Relaxed structures: MgY3Co8

One point defect at a time was put into MgY3Co8: Y vacancy (next to 12 Co, 3 Mg and 1 Y); Y vacancy (next to 12 Co and 4 Y). The perfect cell has 36 atoms. Its lattice was held, and the atoms relaxed.

MgY3Co8 (R3m), spin-polarized, relaxed in PBEsol:
{"group": "R3m", "cell": {"a": 4.933, "c": 24.259}, "sites": [["Co", "3a", 0, 0, 0.3151], ["Co", "3a", 0, 0, 0.8157], ["Co", "9b", 0.0014, 0.5007, 0.5669], ["Co", "9b", 0.1682, 0.3364, 0.3975], ["Mg", "3a", 0, 0, 0.629], ["Y", "3a", 0, 0, 0.0003], ["Y", "3a", 0, 0, 0.1274], ["Y", "3a", 0, 0, 0.5067]]}

MgY3Co8 (started in R3m), spin-polarized, relaxed in r2SCAN:
{"group": "Cm", "cell": {"a": 8.707, "b": 5.027, "c": 8.724, "beta": 109.43}, "sites": [["Co", "2a", 0.1838, 0, 0.5514], ["Co", "2a", 0.1878, 0.5, 0.0635], ["Co", "2a", 0.436, 0, 0.809], ["Co", "2a", 0.4371, 0.5, 0.2979], ["Co", "4b", 0.1805, 0.2433, 0.2979], ["Co", "4b", 0.1865, 0.2495, 0.8089], ["Mg", "2a", 0.3707, 0, 0.1123], ["Y", "2a", 0.3712, 0.5, 0.6136], ["Y", "2a", 0.4923, 0, 0.4767], ["Y", "2a", 0.4998, 0.5, 0.9993]]}

A neutral Y vacancy (next to 12 Co, 3 Mg and 1 Y) in MgY3Co8 (R3m), 36-atom cell, spin-polarized, relaxed in PBEsol:
35
Lattice="0 8.5439 0 7.3992 -4.2719 0 -2.4664 -1.424 -8.0862" pbc="T T T"
Y 2.466 -1.431 -8.045
Y -0.006 2.851 -8.045
Co 0.027 0.016 -7.654
Co 4.928 -0.017 -7.663
Co 2.449 4.276 -7.663
Mg 4.935 -3.252 -7.323
Mg 2.777 1.603 -7.317
Mg -0.349 5.9 -7.323
Co 2.483 -2.854 -5.665
Co 3.708 -0.726 -5.666
Co 4.916 1.451 -5.69
Co 3.715 3.532 -5.69
Co -1.231 3.578 -5.665
Co 1.225 3.575 -5.666
Co -1.237 -0.714 -5.647
Co 1.221 -0.701 -5.627
Co 0.004 1.408 -5.627
Y 4.997 -2.886 -4.236
Y 2.411 1.392 -4.235
Y -0.001 5.77 -4.236
Co 2.468 -1.424 -3.619
Co 0.001 2.849 -3.619
Co 4.936 2.85 -3.602
Y 4.933 0.004 -3.119
Y 2.47 4.271 -3.119
Y 0.003 0.002 -2.537
Co 3.643 -2.103 -1.572
Co 6.104 -2.076 -1.567
Co 2.552 0.027 -1.561
Co 6.148 2.052 -1.56
Co 1.3 2.197 -1.561
Co 3.756 2.168 -1.564
Co 0.001 4.206 -1.572
Co 4.851 4.298 -1.56
Co 1.254 6.324 -1.567

A neutral Y vacancy (next to 12 Co and 4 Y) in MgY3Co8 (R3m), 36-atom cell, spin-polarized, relaxed in PBEsol:
35
Lattice="0 8.5439 0 7.3992 -4.2719 0 -2.4664 -1.424 -8.0862" pbc="T T T"
Co -0.026 -0.015 -7.684
Co 4.935 0.023 -7.635
Co 2.487 4.262 -7.635
Mg 4.928 -2.883 -7.097
Mg 2.502 1.445 -7.099
Mg -0.033 5.709 -7.097
Co -1.303 -0.752 -5.876
Co 1.258 -0.723 -5.787
Co 0.003 1.451 -5.787
Co 4.888 1.445 -5.699
Co 3.695 3.511 -5.699
Co 2.521 -2.838 -5.633
Co 3.733 -0.763 -5.637
Co -1.197 3.602 -5.633
Co 1.206 3.614 -5.637
Y 5.371 -3.118 -4.014
Y 2.07 1.195 -4.027
Y -0.014 6.21 -4.014
Co 2.622 -1.507 -3.601
Co 4.752 2.744 -3.624
Co 0.006 3.024 -3.601
Y 4.942 -0.01 -3.174
Y 2.462 4.285 -3.174
Co 3.649 2.107 -1.567
Co 3.763 -2.172 -1.54
Co 6.196 -2.042 -1.53
Co 2.535 -0.082 -1.549
Co 6.06 2.109 -1.534
Co 1.196 2.236 -1.549
Co 4.856 4.194 -1.534
Co 0 4.345 -1.54
Co 1.329 6.388 -1.53
Y -0.012 -0.007 -0.37
Y 4.943 -0.006 -0.009
Y 2.466 4.283 -0.009

A neutral Y vacancy (next to 12 Co and 4 Y) in MgY3Co8 (R3m), 36-atom cell, spin-polarized, relaxed in r2SCAN:
35
Lattice="0 8.7068 0 7.5403 -4.3534 0 -2.5134 -1.4511 -8.2266" pbc="T T T"
Y 2.543 -1.457 -8.22
Y 0.01 2.931 -8.22
Co -0.018 -0.01 -7.741
Co 5.036 0.03 -7.744
Co 2.544 4.346 -7.744
Mg 5.028 -2.944 -7.232
Mg 2.578 1.488 -7.204
Mg -0.036 5.827 -7.232
Co -1.377 -0.795 -6.046
Co 1.32 -0.743 -5.908
Co 0.017 1.515 -5.908
Co 4.991 1.472 -5.785
Co 3.77 3.586 -5.785
Co 2.581 -2.887 -5.73
Co 3.807 -0.771 -5.735
Co -1.209 3.679 -5.73
Co 1.235 3.682 -5.735
Y 5.528 -3.233 -4.097
Y 2.037 1.176 -4.062
Y -0.036 6.404 -4.097
Co 4.827 2.787 -3.682
Co 2.656 -1.538 -3.643
Co -0.004 3.069 -3.643
Y 5.03 -0.035 -3.238
Y 2.485 4.373 -3.238
Co 6.336 -2.06 -1.577
Co 2.607 -0.103 -1.567
Co 3.624 2.092 -1.552
Co 6.125 2.147 -1.597
Co 1.214 2.309 -1.567
Co 4.922 4.231 -1.597
Co 1.384 6.517 -1.577
Co 3.917 -2.264 -1.55
Co -0.002 4.524 -1.55
Y -0.016 -0.009 -0.463
